Crystal record: Al3Ga3Sb2As4 (P3m1)

This crystal was derived from Ga3PAs2 (P3m1; itself made from GaAs by substitution) by replacing P by Sb, then replacing 50% of the Ga by Al in an ordered pattern. Its cell repeats the parent's along one axis only, so it is a superlattice, whose gap and energy can be far from those of a well-mixed alloy.

How was it computed?
GPAW relaxed the cell in PBEsol, with GPAW's PBE PAW data sets, plane waves to 550 eV, Gaussian smearing of 0.02 eV. That geometry also served for the hybrid HSE06+D3(BJ) (VASP). A copy was also relaxed with the machine-learned potential PET-OMAD-S.

Computing times, on virtual CPUs of a shared server
Method | k-points | One run
PBEsol (GPAW) | 7×7×1 | 2 min on 2 CPUs
r2SCAN+D3(BJ) (VASP) | 7×7×1 | not given
HSE06+D3(BJ) (VASP) | 4×4×1 | not given
PET-OMAD-S | n/a | under 1 s on 1 CPU
One run is the wall time to compute the 12-atom cell from scratch, at fixed geometry with those k-points, plus any analysis of its bands, orbitals and charges, which differs between methods.

Where are the atoms?
The crystal is trigonal (P3m1). Its primitive cell in POSCAR format:
Al3Ga3Sb2As4
1.0
4.1299 0 0
-2.0649 3.5766 0
0 0 20.2434
Sb Al Ga As
2 3 3 4
Direct
0 0 0.3765
0 0 0.8753
0 0 0.0067
0.6667 0.3333 0.3265
0.3333 0.6667 0.6669
0 0 0.5068
0.6667 0.3333 0.8259
0.3333 0.6667 0.1667
0.6667 0.3333 0.205
0.6667 0.3333 0.7043
0.3333 0.6667 0.0442
0.3333 0.6667 0.5453

What does the calculation predict?
Method | Band gap (eV) | Formation energy (eV/atom) | Volume per atom (Å³) | Bulk modulus (GPa)
PBEsol | 0.00 | −0.256 | 24.92 | n/a
HSE06+D3(BJ) | 0.61 | n/a | n/a | n/a
PET-OMAD-S | n/a | −0.257 | 24.76 | 59

It has no band gap in PBEsol.

What is known of its stability?
At 0 K, PET-OMAD-S finds no imaginary vibration in a supercell of 48 atoms.